Ga5Bi2AsSb2 (I-4m2)

This crystal was derived from In5P2AsSb2 (I-4m2; itself made from InP by substitution) by replacing In by Ga, then replacing P by Bi.

How was it computed?
Structure relaxed by r2SCAN in the program VASP. Relaxed separately: PBEsol (VASP), the machine-learned potential PET-OMat-S and revTPSS (VASP).

Computing times, on virtual CPUs of a shared Intel Xeon server
Method | k-points | One run
r2SCAN (VASP) | 8×8×8 | 3.8 min on 8 CPUs
PBEsol (VASP) | 8×8×8 | 2.3 min on 6 CPUs
revTPSS (VASP) | 8×8×8 | 2.4 min on 16 CPUs
MS1 (VASP) | 8×8×8 | 3.5 min on 8 CPUs
HSE06 (VASP) | 8×8×8 | 3.2 h on 16 CPUs
PET-OMat-S | n/a | under 1 s on 1 CPU
One run is the wall time to compute the 10-atom cell from scratch, at fixed geometry with those k-points, plus any analysis of its bands, orbitals and charges, which differs between methods. HSE06 (VASP) takes its exact exchange from every second k-point along each axis.

Optical values are for the mean permittivity over polarisations, from direct transitions, broadened by 0.1 eV or more, and lack excitons, local fields and phonons. They have a k-mesh of their own (12×12×12), which can leave them a few per cent off. In tests on known crystals, the index and extinction at 193 nm were typically 0.1 off, and at times 0.6.

What does the calculation predict?
Property | r2SCAN | PBEsol | PET-OMat-S | revTPSS
Formation energy (eV/atom) | −0.159 | −0.059 | −0.078 | −0.027
Volume per atom (Å³) | 28.80 | 28.53 | 30.14 | 28.74
Reflectance at 589 nm (%) | 42.1 | 41.2 | n/a | n/a
Refractive index at 589 nm | 3.71 | 3.66 | n/a | n/a
Extinction coefficient at 193 nm | 2.27 | 2.20 | n/a | n/a
Bulk modulus (GPa) | n/a | n/a | 41 | n/a

It has no band gap in r2SCAN. It has none in HSE06 either.

What is known of its stability?
At 0 K, PET-OMat-S finds no imaginary vibration in a supercell of 40 atoms.

Where are the atoms?
The crystal is tetragonal (I-4m2). Its primitive cell in POSCAR format:
Ga5Bi2AsSb2
1.0
0 -4.3331 0
-4.3331 0 0
2.1666 -2.1666 -15.3383
Bi As Ga Sb
2 1 5 2
Direct
0.6532 0.8468 0.6935
0.8468 0.6532 0.3065
0.25 0.25 0.5
0.8999 0.1001 0.2003
0.2937 0.7063 0.4126
0.7063 0.2937 0.5874
0.1001 0.8999 0.7997
0.5 0.5 0
0.0501 0.4499 0.8998
0.4499 0.0501 0.1002